Relaxed structures: Hf2Ta3NbC6

Biaxial strain was applied to Hf2Ta3NbC6 in the (001) plane. Positive strain is tensile. Indices refer to the conventional cell of the ordered crystal (Pm). On the hexagonal axes of the simpler crystal in which Nb and Ta aren't told apart, (001) is of the type {0001}. The atoms and the rest of the lattice relaxed, so that the only stress is the imposed one.

Hf2Ta3NbC6 (Pm), -1% biaxial strain in the (001) plane, relaxed in r2SCAN:
{"group": "Pm", "cell": {"a": 5.484, "b": 3.166, "c": 7.868, "beta": 90.01}, "sites": [["C", "1a", 0.3335, 0, 0.8254], ["C", "1a", 0.6684, 0, 0.1736], ["C", "1a", 0.9979, 0, 0.5008], ["C", "1b", 0.1648, 0.5, 0.1726], ["C", "1b", 0.5021, 0.5, 0.502], ["C", "1b", 0.8333, 0.5, 0.8253], ["Hf", "1a", 0.0003, 0, 0.0001], ["Hf", "1b", 0.4997, 0.5, 0.0011], ["Nb", "1a", 0.3338, 0, 0.3388], ["Ta", "1a", 0.6655, 0, 0.6617], ["Ta", "1b", 0.1664, 0.5, 0.6609], ["Ta", "1b", 0.8343, 0.5, 0.3376]]}

Hf2Ta3NbC6 (Pm), -1% biaxial strain in the (001) plane, relaxed in PBEsol:
{"group": "Pm", "cell": {"a": 5.451, "b": 3.145, "c": 7.831, "beta": 90.01}, "sites": [["C", "1a", 0.3334, 0, 0.8255], ["C", "1a", 0.668, 0, 0.1738], ["C", "1a", 0.9984, 0, 0.5006], ["C", "1b", 0.1652, 0.5, 0.1731], ["C", "1b", 0.5017, 0.5, 0.5015], ["C", "1b", 0.8333, 0.5, 0.8254], ["Hf", "1a", 0.0003, 0, 0.0001], ["Hf", "1b", 0.4998, 0.5, 0.0009], ["Nb", "1a", 0.3338, 0, 0.3382], ["Ta", "1a", 0.6656, 0, 0.6622], ["Ta", "1b", 0.1663, 0.5, 0.6615], ["Ta", "1b", 0.8342, 0.5, 0.3373]]}

Hf2Ta3NbC6 (Pm), -2% biaxial strain in the (001) plane, relaxed in r2SCAN:
{"group": "Pm", "cell": {"a": 5.429, "b": 3.134, "c": 7.918, "beta": 90.02}, "sites": [["C", "1a", 0.3334, 0, 0.8254], ["C", "1a", 0.6682, 0, 0.1737], ["C", "1a", 0.9981, 0, 0.5008], ["C", "1b", 0.1649, 0.5, 0.1727], ["C", "1b", 0.502, 0.5, 0.5019], ["C", "1b", 0.8333, 0.5, 0.8253], ["Hf", "1a", 0.0003, 0, 0.0001], ["Hf", "1b", 0.4997, 0.5, 0.0009], ["Nb", "1a", 0.3338, 0, 0.3381], ["Ta", "1a", 0.6656, 0, 0.6623], ["Ta", "1b", 0.1664, 0.5, 0.6616], ["Ta", "1b", 0.8342, 0.5, 0.3372]]}

Hf2Ta3NbC6 (Pm), -2% biaxial strain in the (001) plane, relaxed in PBEsol:
{"group": "Pm", "cell": {"a": 5.396, "b": 3.113, "c": 7.886, "beta": 90.03}, "sites": [["C", "1a", 0.3334, 0, 0.8254], ["C", "1a", 0.6679, 0, 0.1739], ["C", "1a", 0.9985, 0, 0.5005], ["C", "1b", 0.1654, 0.5, 0.1731], ["C", "1b", 0.5015, 0.5, 0.5014], ["C", "1b", 0.8333, 0.5, 0.8254], ["Hf", "1a", 0.0003, 0, 0.0001], ["Hf", "1b", 0.4998, 0.5, 0.0008], ["Nb", "1a", 0.3339, 0, 0.3375], ["Ta", "1a", 0.6656, 0, 0.6628], ["Ta", "1b", 0.1663, 0.5, 0.6621], ["Ta", "1b", 0.8341, 0.5, 0.3369]]}

Hf2Ta3NbC6 (Pm), -3% biaxial strain in the (001) plane, relaxed in r2SCAN:
{"group": "Pm", "cell": {"a": 5.373, "b": 3.102, "c": 7.974, "beta": 90.04}, "sites": [["C", "1a", 0.3334, 0, 0.8253], ["C", "1a", 0.6682, 0, 0.1739], ["C", "1a", 0.9982, 0, 0.5007], ["C", "1b", 0.1651, 0.5, 0.1729], ["C", "1b", 0.5018, 0.5, 0.5019], ["C", "1b", 0.8333, 0.5, 0.8252], ["Hf", "1a", 0.0004, 0, 0.0001], ["Hf", "1b", 0.4998, 0.5, 0.0008], ["Nb", "1a", 0.3338, 0, 0.3372], ["Ta", "1a", 0.6656, 0, 0.663], ["Ta", "1b", 0.1664, 0.5, 0.6623], ["Ta", "1b", 0.8341, 0.5, 0.3367]]}

Hf2Ta3NbC6 (Pm), -3% biaxial strain in the (001) plane, relaxed in PBEsol:
{"group": "Pm", "cell": {"a": 5.341, "b": 3.082, "c": 7.944, "beta": 90.03}, "sites": [["C", "1a", 0.3333, 0, 0.8254], ["C", "1a", 0.6679, 0, 0.174], ["C", "1a", 0.9986, 0, 0.5005], ["C", "1b", 0.1656, 0.5, 0.1732], ["C", "1b", 0.5014, 0.5, 0.5013], ["C", "1b", 0.8333, 0.5, 0.8254], ["Hf", "1a", 0.0003, 0, 0.0001], ["Hf", "1b", 0.4998, 0.5, 0.0007], ["Nb", "1a", 0.3339, 0, 0.3368], ["Ta", "1a", 0.6656, 0, 0.6634], ["Ta", "1b", 0.1663, 0.5, 0.6628], ["Ta", "1b", 0.8341, 0.5, 0.3364]]}

Hf2Ta3NbC6 (Pm), -3% biaxial strain in the (001) plane, other dimensions held, relaxed in r2SCAN:
{"group": "Pm", "cell": {"a": 5.373, "b": 3.102, "c": 7.819, "beta": 90.0}, "sites": [["C", "1a", 0.3334, 0, 0.1742], ["C", "1a", 0.6681, 0, 0.8265], ["C", "1a", 0.9982, 0, 0.4993], ["C", "1b", 0.1651, 0.5, 0.8274], ["C", "1b", 0.5018, 0.5, 0.4983], ["C", "1b", 0.8333, 0.5, 0.1743], ["Hf", "1a", 0.0003, 0, 0.9999], ["Hf", "1b", 0.4998, 0.5, 0.9991], ["Nb", "1a", 0.3338, 0, 0.6622], ["Ta", "1a", 0.6657, 0, 0.3375], ["Ta", "1b", 0.1664, 0.5, 0.3381], ["Ta", "1b", 0.8341, 0.5, 0.663]]}

Hf2Ta3NbC6 (Pm), -3% biaxial strain in the (001) plane, other dimensions held, relaxed in PBEsol:
{"group": "Pm", "cell": {"a": 5.341, "b": 3.082, "c": 7.78, "beta": 90.02}, "sites": [["C", "1a", 0.3333, 0, 0.1741], ["C", "1a", 0.6677, 0, 0.8264], ["C", "1a", 0.9987, 0, 0.4995], ["C", "1b", 0.1656, 0.5, 0.8271], ["C", "1b", 0.5014, 0.5, 0.4988], ["C", "1b", 0.8333, 0.5, 0.1742], ["Hf", "1a", 0.0003, 0, 0.9999], ["Hf", "1b", 0.4998, 0.5, 0.9993], ["Nb", "1a", 0.3339, 0, 0.6628], ["Ta", "1a", 0.6657, 0, 0.337], ["Ta", "1b", 0.1663, 0.5, 0.3376], ["Ta", "1b", 0.8341, 0.5, 0.6633]]}
